Relaxed structures: Pt4Cu5

Films of Pt4Cu5 with (100) faces were cut to different thicknesses. Each has the bulk's composition, and bare surfaces. Indices refer to the conventional cell of the ordered crystal (I4/mmm). On the cubic axes of the simpler crystal in which Cu and Pt aren't told apart, (100) is of the type {110}. The in-plane lattice was held at the bulk's, and all atoms relaxed.

Pt4Cu5 (I4/mmm), relaxed in r2SCAN:
{"group": "I4/mmm", "cell": {"a": 7.924, "c": 3.799}, "sites": [["Cu", "2a", 0, 0, 0], ["Cu", "8h", 0.1632, 0.1632, 0.5], ["Pt", "8i", 0, 0.3223, 0]]}

Pt4Cu5 (I4/mmm), relaxed in PBEsol:
{"group": "I4/mmm", "cell": {"a": 7.878, "c": 3.786}, "sites": [["Cu", "2a", 0, 0, 0], ["Cu", "8h", 0.1632, 0.1632, 0.5], ["Pt", "8i", 0, 0.323, 0]]}

The (100) surface of Pt4Cu5 (I4/mmm), 3.9 Å film, relaxed in r2SCAN:
9
Lattice="7.9243 0 0 0 3.7985 0 0 0 15.7892" pbc="T T F"
Pt 0 0 6.573
Cu 2.686 0 6.691
Cu 5.238 0 6.691
Pt 1.414 1.899 7.895
Cu 3.962 1.899 7.895
Pt 6.511 1.899 7.895
Cu 2.686 0 9.098
Cu 5.238 0 9.098
Pt 0 0 9.217

The (100) surface of Pt4Cu5 (I4/mmm), 3.9 Å film, relaxed in PBEsol:
9
Lattice="7.8776 0 0 0 3.7855 0 0 0 15.7892" pbc="T T F"
Pt 0 0 6.578
Cu 2.668 0 6.695
Cu 5.21 0 6.695
Pt 1.395 1.893 7.895
Cu 3.939 1.893 7.895
Pt 6.483 1.893 7.895
Cu 2.668 0 9.095
Cu 5.21 0 9.095
Pt 0 0 9.212

The (100) surface of Pt4Cu5 (I4/mmm), 7.9 Å film, relaxed in r2SCAN:
18
Lattice="7.9243 0 0 0 3.7985 0 0 0 19.728" pbc="T T F"
Pt 0 0 6.6
Cu 2.694 0 6.712
Cu 5.23 0 6.712
Pt 1.41 1.899 7.838
Cu 3.962 1.899 7.799
Pt 6.514 1.899 7.838
Cu 2.662 0 9.183
Cu 5.263 0 9.183
Pt 0 0 9.331
Pt 3.962 1.899 10.397
Cu 1.3 1.899 10.545
Cu 6.624 1.899 10.545
Cu 0 0 11.929
Pt 2.552 0 11.89
Pt 5.372 0 11.89
Cu 1.268 1.899 13.016
Cu 6.656 1.899 13.016
Pt 3.962 1.899 13.128

The (100) surface of Pt4Cu5 (I4/mmm), 7.9 Å film, relaxed in PBEsol:
18
Lattice="7.8776 0 0 0 3.7855 0 0 0 19.728" pbc="T T F"
Pt 0 0 6.615
Cu 2.675 0 6.728
Cu 5.203 0 6.728
Cu 3.939 1.893 7.813
Pt 1.394 1.893 7.855
Pt 6.483 1.893 7.855
Cu 2.648 0 9.187
Cu 5.229 0 9.187
Pt 0 0 9.325
Pt 3.939 1.893 10.403
Cu 1.291 1.893 10.541
Cu 6.587 1.893 10.541
Cu 0 0 11.915
Pt 2.545 0 11.873
Pt 5.333 0 11.873
Cu 1.264 1.893 13
Cu 6.614 1.893 13
Pt 3.939 1.893 13.113

The (100) surface of Pt4Cu5 (I4/mmm), 11.8 Å film, relaxed in r2SCAN:
27
Lattice="7.9243 0 0 0 3.7985 0 0 0 23.6668" pbc="T T F"
Pt 0 0 6.585
Cu 2.698 0 6.718
Cu 5.227 0 6.718
Pt 1.412 1.899 7.828
Cu 3.962 1.899 7.79
Pt 6.512 1.899 7.828
Cu 2.666 0 9.182
Cu 5.259 0 9.182
Pt 0 0 9.302
Pt 3.962 1.899 10.409
Cu 1.298 1.899 10.542
Cu 6.627 1.899 10.542
Cu 0 0 11.833
Pt 2.559 0 11.833
Pt 5.366 0 11.833
Cu 1.298 1.899 13.124
Cu 6.627 1.899 13.124
Pt 3.962 1.899 13.258
Pt 0 0 14.365
Cu 2.666 0 14.485
Cu 5.259 0 14.485
Pt 1.412 1.899 15.839
Pt 6.512 1.899 15.839
Cu 3.962 1.899 15.877
Cu 2.698 0 16.949
Cu 5.227 0 16.949
Pt 0 0 17.082

The (100) surface of Pt4Cu5 (I4/mmm), 11.8 Å film, relaxed in PBEsol:
27
Lattice="7.8776 0 0 0 3.7855 0 0 0 23.6668" pbc="T T F"
Pt 0 0 6.612
Cu 2.678 0 6.742
Cu 5.2 0 6.742
Cu 3.939 1.893 7.814
Pt 1.397 1.893 7.856
Pt 6.481 1.893 7.856
Cu 2.651 0 9.196
Cu 5.226 0 9.196
Pt 0 0 9.31
Pt 3.939 1.893 10.422
Cu 1.29 1.893 10.55
Cu 6.588 1.893 10.55
Cu 0 0 11.833
Pt 2.55 0 11.833
Pt 5.328 0 11.833
Cu 1.29 1.893 13.116
Cu 6.588 1.893 13.116
Pt 3.939 1.893 13.245
Pt 0 0 14.357
Cu 2.651 0 14.471
Cu 5.226 0 14.471
Pt 1.397 1.893 15.811
Pt 6.481 1.893 15.811
Cu 3.939 1.893 15.852
Cu 2.678 0 16.925
Cu 5.2 0 16.925
Pt 0 0 17.055

The (100) surface of Pt4Cu5 (I4/mmm), 15.8 Å film, relaxed in r2SCAN:
36
Lattice="7.9243 0 0 0 3.7985 0 0 0 27.6056" pbc="T T F"
Pt 0 0 6.57
Cu 2.699 0 6.704
Cu 5.226 0 6.704
Pt 1.412 1.899 7.809
Cu 3.962 1.899 7.782
Pt 6.512 1.899 7.809
Cu 2.666 0 9.169
Cu 5.258 0 9.169
Pt 0 0 9.283
Pt 3.962 1.899 10.404
Cu 1.296 1.899 10.53
Cu 6.628 1.899 10.53
Cu 0 0 11.816
Pt 2.557 0 11.821
Pt 5.368 0 11.821
Cu 1.295 1.899 13.115
Cu 6.63 1.899 13.115
Pt 3.962 1.899 13.24
Pt 0 0 14.365
Cu 2.667 0 14.491
Cu 5.257 0 14.491
Pt 1.406 1.899 15.785
Cu 3.962 1.899 15.789
Pt 6.519 1.899 15.785
Cu 2.666 0 17.075
Cu 5.259 0 17.075
Pt 0 0 17.202
Pt 3.962 1.899 18.322
Cu 1.296 1.899 18.436
Cu 6.628 1.899 18.436
Cu 0 0 19.824
Pt 2.55 0 19.797
Pt 5.374 0 19.797
Cu 1.263 1.899 20.902
Cu 6.661 1.899 20.902
Pt 3.962 1.899 21.036

The (100) surface of Pt4Cu5 (I4/mmm), 15.8 Å film, relaxed in PBEsol:
36
Lattice="7.8776 0 0 0 3.7855 0 0 0 27.6056" pbc="T T F"
Pt 0 0 6.609
Cu 2.679 0 6.741
Cu 5.199 0 6.741
Pt 1.396 1.893 7.85
Cu 3.939 1.893 7.819
Pt 6.481 1.893 7.85
Cu 2.652 0 9.197
Cu 5.226 0 9.197
Pt 0 0 9.303
Pt 3.939 1.893 10.43
Cu 1.289 1.893 10.549
Cu 6.589 1.893 10.549
Cu 0 0 11.828
Pt 2.547 0 11.834
Pt 5.331 0 11.834
Cu 1.287 1.893 13.118
Cu 6.591 1.893 13.118
Pt 3.939 1.893 13.239
Pt 0 0 14.367
Cu 2.652 0 14.487
Cu 5.226 0 14.487
Pt 1.392 1.893 15.772
Cu 3.939 1.893 15.778
Pt 6.486 1.893 15.772
Cu 2.65 0 17.056
Cu 5.228 0 17.056
Pt 0 0 17.176
Pt 3.939 1.893 18.303
Cu 1.287 1.893 18.409
Cu 6.59 1.893 18.409
Cu 0 0 19.787
Pt 2.543 0 19.756
Pt 5.335 0 19.756
Cu 1.26 1.893 20.864
Cu 6.617 1.893 20.864
Pt 3.939 1.893 20.997
